Tetragonal MgTi2Pt3 from first principles

MgTi2Pt3 was modelled from MgTi2Pd3 (P4/mmm) by replacing Pd by Pt.

We optimised the atoms and lattice with plane-wave r2SCAN in our DFT code, keeping the symmetry. For comparison we relaxed it with the hybrid HSE06 (our DFT code), PBEsol (our DFT code) and SOGGA (VASP).

Computing times, on virtual CPUs of a shared Intel Xeon server
Method | k-points | One run
r2SCAN (our DFT code) | 14×14×4 | 93 s on 1 CPU
PBEsol (our DFT code) | 14×14×4 | 68 s on 1 CPU
SOGGA (VASP) | 14×14×4 | not given
r2SCAN+D3(BJ) (our DFT code) | 14×14×4 | 80 s on 1 CPU
HSE06 (our DFT code) | 11×11×3 | 60 s on 4 CPUs
PBEsol+DMFT (w2dynamics) | 16×16×4 | not given
One run is the wall time to compute the 6-atom cell from scratch, at fixed geometry with those k-points, plus any analysis of its bands, orbitals and charges, which differs between methods. DMFT's k-points and times are for primitive cells, which can have fewer atoms, and one run covers its bands and all the iterations of its loop.

HSE06 tends to make a metal's bands too wide and its moments too large, so a GGA is often nearer to measurement. SOGGA is a GGA for solids, which keeps the gradient expansion to second order. The density of states is a broadened average over interpolated bands, and can be 20% or more from the value at the Fermi level itself.

Property | Method and value
Formation energy (eV/atom) | r2SCAN gives −0.958, HSE06 gives −0.992, PBEsol gives −0.903, SOGGA gives −0.881
Volume per atom (Å³) | r2SCAN gives 15.37, HSE06 gives 15.31, PBEsol gives 15.13, SOGGA gives 14.98
Bulk modulus (GPa) | PBEsol gives 179
Density of states at E_F (states/eV per atom) | r2SCAN gives 0.79, HSE06 gives 0.61, PBEsol gives 0.80, SOGGA gives 0.78
Shear modulus (GPa) | PBEsol gives 82
Debye temperature from elasticity (K) | PBEsol gives 340
Highest phonon at Γ (cm⁻¹) | r2SCAN gives 300, HSE06 gives 298, PBEsol gives 299

It has no band gap in r2SCAN, and the states at the Fermi level are mainly Ti d. It has none in HSE06 either. The force field EAM disagrees on the shear modulus, giving 33 GPa. The machine-learned potential SevenNet-l3i5 has no result, as it relaxes the parent to another structure. Dynamical mean-field theory (PBEsol+DMFT in w2dynamics; U = 3.7 eV and J = 0.57 eV on Ti d) describes the paramagnet at 600 K. Such results depend on U and J. The paramagnet is a Fermi liquid. It has a mass enhancement of 1.3 and no large unscreened d moment.

At 0 K, r2SCAN finds no imaginary vibration at the zone centre.

Tetragonal, P4/mmm (No. 123), with a = 2.857 Å, c = 11.304 Å
Mg 1a (0, 0, 0)
Ti 2g (0, 0, 0.3312)
Pt 1d (1/2, 1/2, 1/2), 2h (1/2, 1/2, 0.1693)